Relaxed structures: NbSi5C6

In NbSi5C6, one C atom in 24 (site 4 of 6) was replaced by B or P. All runs used one cell of 48 atoms, in which the atoms and the lattice relaxed.

B substituting for C (site 4 of 6) in NbSi5C6 (P3m1), 1 in 24, relaxed in r2SCAN:
{"group": "P3m1", "cell": {"a": 6.259, "c": 15.686}, "sites": [["B", "1a", 0, 0, 0.2056], ["C", "1a", 0, 0, 0.5265], ["C", "1b", "1/3", "2/3", 0.0447], ["C", "1b", "1/3", "2/3", 0.7242], ["C", "1c", "2/3", "1/3", 0.3659], ["C", "1c", "2/3", "1/3", 0.8819], ["C", "3d", 0.1668, 0.3336, 0.8833], ["C", "3d", 0.1679, 0.3359, 0.3676], ["C", "3d", 0.3316, 0.1658, 0.7245], ["C", "3d", 0.3364, 0.1682, 0.0428], ["C", "3d", 0.5002, 0.0004, 0.2052], ["C", "3d", 0.5006, 0.0012, 0.5274], ["Nb", "1a", 0, 0, 0.6633], ["Nb", "3d", 0.5007, 0.0014, 0.6639], ["Si", "1a", 0, 0, 0.3288], ["Si", "1b", "1/3", "2/3", 0.1669], ["Si", "1b", "1/3", "2/3", 0.8455], ["Si", "1c", "2/3", "1/3", 0.0041], ["Si", "1c", "2/3", "1/3", 0.4874], ["Si", "3d", 0.0005, 0.5002, 0.3263], ["Si", "3d", 0.1665, 0.3329, 0.0062], ["Si", "3d", 0.1672, 0.3343, 0.4882], ["Si", "3d", 0.333, 0.1665, 0.8456], ["Si", "3d", 0.3366, 0.1683, 0.1657]]}

B substituting for C (site 4 of 6) in NbSi5C6 (P3m1), 1 in 24, relaxed in PBEsol:
{"group": "P3m1", "cell": {"a": 6.247, "c": 15.668}, "sites": [["B", "1a", 0, 0, 0.206], ["C", "1a", 0, 0, 0.5267], ["C", "1b", "1/3", "2/3", 0.0446], ["C", "1b", "1/3", "2/3", 0.7239], ["C", "1c", "2/3", "1/3", 0.366], ["C", "1c", "2/3", "1/3", 0.8817], ["C", "3d", 0.1668, 0.3336, 0.8832], ["C", "3d", 0.168, 0.336, 0.3678], ["C", "3d", 0.332, 0.166, 0.724], ["C", "3d", 0.3364, 0.1682, 0.0428], ["C", "3d", 0.5001, 0.0002, 0.2053], ["C", "3d", 0.5007, 0.0013, 0.5277], ["Nb", "1a", 0, 0, 0.6629], ["Nb", "3d", 0.5005, 0.0009, 0.6636], ["Si", "1a", 0, 0, 0.3295], ["Si", "1b", "1/3", "2/3", 0.1669], ["Si", "1b", "1/3", "2/3", 0.8453], ["Si", "1c", "2/3", "1/3", 0.0037], ["Si", "1c", "2/3", "1/3", 0.4878], ["Si", "3d", 0.0005, 0.5002, 0.3266], ["Si", "3d", 0.1665, 0.333, 0.006], ["Si", "3d", 0.1672, 0.3344, 0.4888], ["Si", "3d", 0.333, 0.1665, 0.8453], ["Si", "3d", 0.3372, 0.1686, 0.1655]]}

P substituting for C (site 4 of 6) in NbSi5C6 (P3m1), 1 in 24, relaxed in r2SCAN:
{"group": "P3m1", "cell": {"a": 6.283, "c": 15.8}, "sites": [["C", "1a", 0, 0, 0.5214], ["C", "1b", "1/3", "2/3", 0.0441], ["C", "1b", "1/3", "2/3", 0.725], ["C", "1c", "2/3", "1/3", 0.3656], ["C", "1c", "2/3", "1/3", 0.8811], ["C", "3d", 0.0006, 0.5003, 0.2048], ["C", "3d", 0.1668, 0.3335, 0.8835], ["C", "3d", 0.1701, 0.3401, 0.3683], ["C", "3d", 0.3299, 0.1649, 0.7251], ["C", "3d", 0.3371, 0.1685, 0.0416], ["C", "3d", 0.5006, 0.0013, 0.5262], ["Nb", "1a", 0, 0, 0.6634], ["Nb", "3d", 0.5009, 0.0018, 0.6659], ["P", "1a", 0, 0, 0.2105], ["Si", "1a", 0, 0, 0.3497], ["Si", "1b", "1/3", "2/3", 0.1642], ["Si", "1b", "1/3", "2/3", 0.8433], ["Si", "1c", "2/3", "1/3", 0.4904], ["Si", "1c", "2/3", "1/3", 0.9991], ["Si", "3d", 0.1673, 0.3345, 0.0031], ["Si", "3d", 0.1691, 0.3381, 0.4922], ["Si", "3d", 0.3321, 0.1661, 0.8429], ["Si", "3d", 0.365, 0.1825, 0.1601], ["Si", "3d", 0.5005, 0.001, 0.3286]]}

P substituting for C (site 4 of 6) in NbSi5C6 (P3m1), 1 in 24, relaxed in PBEsol:
{"group": "P3m1", "cell": {"a": 6.271, "c": 15.771}, "sites": [["C", "1a", 0, 0, 0.5212], ["C", "1b", "1/3", "2/3", 0.0442], ["C", "1b", "1/3", "2/3", 0.7236], ["C", "1c", "2/3", "1/3", 0.3659], ["C", "1c", "2/3", "1/3", 0.8807], ["C", "3d", 0.0012, 0.5006, 0.2052], ["C", "3d", 0.1669, 0.3337, 0.8832], ["C", "3d", 0.1705, 0.3409, 0.3687], ["C", "3d", 0.3286, 0.1643, 0.7244], ["C", "3d", 0.3369, 0.1684, 0.0414], ["C", "3d", 0.5007, 0.0013, 0.527], ["Nb", "1a", 0, 0, 0.6624], ["Nb", "3d", 0.5017, 0.0033, 0.6655], ["P", "1a", 0, 0, 0.2113], ["Si", "1a", 0, 0, 0.3512], ["Si", "1b", "1/3", "2/3", 0.1646], ["Si", "1b", "1/3", "2/3", 0.8428], ["Si", "1c", "2/3", "1/3", 0.4906], ["Si", "1c", "2/3", "1/3", 0.9991], ["Si", "3d", 0.1673, 0.3345, 0.0031], ["Si", "3d", 0.1693, 0.3386, 0.4924], ["Si", "3d", 0.3318, 0.1659, 0.8429], ["Si", "3d", 0.3657, 0.1829, 0.16], ["Si", "3d", 0.5005, 0.0009, 0.3286]]}
